Relaxed structures: LaGa2Si2

In LaGa2Si2, one Si atom in 18 was replaced by As or Sb. All runs used one cell of 45 atoms, in which the atoms and the lattice relaxed.

LaGa2Si2 (P-3m1), relaxed in r2SCAN:
{"group": "P-3m1", "cell": {"a": 4.29, "c": 6.836}, "sites": [["Ga", "2d", "1/3", "2/3", 0.6499], ["La", "1a", 0, 0, 0], ["Si", "2d", "1/3", "2/3", 0.2817]]}

LaGa2Si2 (P-3m1), relaxed in PBEsol:
{"group": "P-3m1", "cell": {"a": 4.268, "c": 6.712}, "sites": [["Ga", "2d", "1/3", "2/3", 0.6539], ["La", "1a", 0, 0, 0], ["Si", "2d", "1/3", "2/3", 0.2788]]}

LaGa2Si2 (P-3m1), relaxed in r2SCAN+SOC:
{"group": "P-3m1", "cell": {"a": 4.29, "c": 6.835}, "sites": [["Ga", "2d", "1/3", "2/3", 0.6499], ["La", "1a", 0, 0, 0], ["Si", "2d", "1/3", "2/3", 0.2817]]}

As substituting for Si in LaGa2Si2 (P-3m1), 1 in 18, relaxed in r2SCAN:
{"group": "R3m", "cell": {"a": 12.923, "c": 20.425}, "sites": [["As", "3a", 0, 0, 0.1279], ["Ga", "3a", 0, 0, 0.0022], ["Ga", "3a", 0, 0, 0.3392], ["Ga", "3a", 0, 0, 0.6727], ["Ga", "9b", 0.2168, 0.4337, 0.7707], ["Ga", "9b", 0.2208, 0.1104, 0.4388], ["Ga", "9b", 0.2221, 0.111, 0.7729], ["Ga", "18c", 0.0006, 0.3325, 0.3387], ["La", "9b", 0.11, 0.555, 0.5558], ["La", "9b", 0.1102, 0.5551, 0.8889], ["La", "9b", 0.111, 0.2221, 0.5562], ["Si", "3a", 0, 0, 0.4621], ["Si", "3a", 0, 0, 0.7954], ["Si", "9b", 0.2211, 0.1106, 0.3159], ["Si", "9b", 0.2221, 0.4441, 0.3165], ["Si", "9b", 0.2221, 0.4442, 0.6501], ["Si", "18c", 0.0012, 0.3358, 0.1285]]}

As substituting for Si in LaGa2Si2 (P-3m1), 1 in 18, relaxed in PBEsol:
{"group": "R3m", "cell": {"a": 12.851, "c": 20.063}, "sites": [["As", "3a", 0, 0, 0.128], ["Ga", "3a", 0, 0, 0.0005], ["Ga", "3a", 0, 0, 0.3379], ["Ga", "3a", 0, 0, 0.6714], ["Ga", "9b", 0.2172, 0.4345, 0.7721], ["Ga", "9b", 0.2209, 0.1104, 0.4402], ["Ga", "9b", 0.222, 0.111, 0.7742], ["Ga", "18c", 0.0006, 0.3327, 0.3374], ["La", "9b", 0.11, 0.555, 0.5559], ["La", "9b", 0.1104, 0.5552, 0.8888], ["La", "9b", 0.111, 0.222, 0.5562], ["Si", "3a", 0, 0, 0.4632], ["Si", "3a", 0, 0, 0.7964], ["Si", "9b", 0.2212, 0.1106, 0.3151], ["Si", "9b", 0.222, 0.444, 0.649], ["Si", "9b", 0.2221, 0.4442, 0.3155], ["Si", "18c", 0.0011, 0.3357, 0.1295]]}

As substituting for Si in LaGa2Si2 (P-3m1), 1 in 18, relaxed in r2SCAN+SOC:
{"group": "R3m", "cell": {"a": 12.922, "c": 20.422}, "sites": [["As", "3a", 0, 0, 0.1279], ["Ga", "3a", 0, 0, 0.0022], ["Ga", "3a", 0, 0, 0.3392], ["Ga", "3a", 0, 0, 0.6726], ["Ga", "9b", 0.2168, 0.4337, 0.7708], ["Ga", "9b", 0.2208, 0.1104, 0.4388], ["Ga", "9b", 0.2221, 0.111, 0.7728], ["Ga", "18c", 0.0005, 0.3325, 0.3387], ["La", "9b", 0.11, 0.555, 0.5558], ["La", "9b", 0.1102, 0.5551, 0.8889], ["La", "9b", 0.1111, 0.2221, 0.5562], ["Si", "3a", 0, 0, 0.4621], ["Si", "3a", 0, 0, 0.7953], ["Si", "9b", 0.2211, 0.1106, 0.3159], ["Si", "9b", 0.2221, 0.4442, 0.3165], ["Si", "9b", 0.2221, 0.4442, 0.6501], ["Si", "18c", 0.0012, 0.3357, 0.1285]]}

Sb substituting for Si in LaGa2Si2 (P-3m1), 1 in 18, relaxed in r2SCAN:
{"group": "R3m", "cell": {"a": 12.973, "c": 20.486}, "sites": [["Ga", "3a", 0, 0, 0.3388], ["Ga", "3a", 0, 0, 0.6737], ["Ga", "3a", 0, 0, 0.9951], ["Ga", "9b", 0.2112, 0.4225, 0.7691], ["Ga", "9b", 0.2205, 0.1103, 0.4385], ["Ga", "9b", 0.2214, 0.1107, 0.7736], ["Ga", "18c", 0.0006, 0.3324, 0.339], ["La", "9b", 0.1053, 0.5527, 0.8908], ["La", "9b", 0.1098, 0.5549, 0.556], ["La", "9b", 0.1104, 0.2208, 0.5561], ["Sb", "3a", 0, 0, 0.126], ["Si", "3a", 0, 0, 0.4617], ["Si", "3a", 0, 0, 0.796], ["Si", "9b", 0.221, 0.1105, 0.3163], ["Si", "9b", 0.221, 0.442, 0.649], ["Si", "9b", 0.2214, 0.1107, 0.6509], ["Si", "18c", 0.0012, 0.3373, 0.129]]}

Sb substituting for Si in LaGa2Si2 (P-3m1), 1 in 18, relaxed in PBEsol:
{"group": "R3m", "cell": {"a": 12.9, "c": 20.118}, "sites": [["Ga", "3a", 0, 0, 0.3373], ["Ga", "3a", 0, 0, 0.6726], ["Ga", "3a", 0, 0, 0.9928], ["Ga", "9b", 0.2116, 0.4232, 0.7705], ["Ga", "9b", 0.2205, 0.1103, 0.4398], ["Ga", "9b", 0.2214, 0.1107, 0.7752], ["Ga", "18c", 0.0005, 0.3325, 0.3377], ["La", "9b", 0.1056, 0.5528, 0.8906], ["La", "9b", 0.1095, 0.5548, 0.556], ["La", "9b", 0.1103, 0.2205, 0.5562], ["Sb", "3a", 0, 0, 0.1258], ["Si", "3a", 0, 0, 0.4626], ["Si", "3a", 0, 0, 0.7974], ["Si", "9b", 0.221, 0.1105, 0.3153], ["Si", "9b", 0.2212, 0.4423, 0.648], ["Si", "9b", 0.2213, 0.1107, 0.6503], ["Si", "18c", 0.0015, 0.3375, 0.13]]}

Sb substituting for Si in LaGa2Si2 (P-3m1), 1 in 18, relaxed in r2SCAN+SOC:
{"group": "R3m", "cell": {"a": 12.973, "c": 20.48}, "sites": [["Ga", "3a", 0, 0, 0.3388], ["Ga", "3a", 0, 0, 0.6736], ["Ga", "3a", 0, 0, 0.9951], ["Ga", "9b", 0.2113, 0.4225, 0.7692], ["Ga", "9b", 0.2205, 0.1103, 0.4385], ["Ga", "9b", 0.2214, 0.1107, 0.7736], ["Ga", "18c", 0.0006, 0.3324, 0.339], ["La", "9b", 0.1053, 0.5526, 0.8908], ["La", "9b", 0.1098, 0.5549, 0.556], ["La", "9b", 0.1104, 0.2208, 0.5561], ["Sb", "3a", 0, 0, 0.126], ["Si", "3a", 0, 0, 0.4617], ["Si", "3a", 0, 0, 0.796], ["Si", "9b", 0.221, 0.1105, 0.3163], ["Si", "9b", 0.221, 0.4421, 0.649], ["Si", "9b", 0.2214, 0.1107, 0.651], ["Si", "18c", 0.0012, 0.3373, 0.1289]]}
